Computed properties of IrPt4Al7 (P2/m)

IrPt4Al7 was modelled from IrCu4Al7 (P2/m; itself made from Al2Cu by substitution) by replacing Cu by Pt.

VASP relaxed the cell in PBE, with PBE PAW potentials (Al, Ir, Pt), a 500 eV cutoff, Gaussian smearing of 0.1 eV. A copy was also relaxed with the machine-learned potential SevenNet-0.

Computing times, on virtual CPUs of a shared server
Method | k-points | One run
PBE (VASP) | 6×7×3 | 5.3 min on 1 CPU
LAK (VASP) | 6×7×3 | 5.4 min on 8 CPUs
SevenNet-0 | n/a | under 1 s on 1 CPU
One run is the wall time to compute the 12-atom cell from scratch, at fixed geometry with those k-points, plus any analysis of its bands, orbitals and charges, which differs between methods.

A machine-learned potential finds that this structure, once disturbed, distorts and gains at least 53 meV per atom. The density of states is a broadened average over interpolated bands, and can be 20% or more from the value at the Fermi level itself.

Monoclinic, P2/m (No. 10), with a = 5.172 Å, b = 4.334 Å, c = 9.578 Å, β = 103.5°
Al 2n (0.129, 1/2, 0.172), 2m (0.407, 0, 0.124), 2m (0.193, 0, 0.626), 1h (1/2, 1/2, 1/2)
Pt 2m (0.303, 0, 0.377), 2m (0.112, 0, 0.869)
Ir 1e (1/2, 1/2, 0)

At 0 K, SevenNet-0 finds it unstable against strain.

Formation energy (eV/atom): PBE gives −0.650, SevenNet-0 gives −0.769
Volume per atom (Å³): PBE gives 17.40, SevenNet-0 gives 17.30
Density of states within 0.4 eV of E_F (states/eV per atom): PBE gives 0.32

It has no band gap in PBE.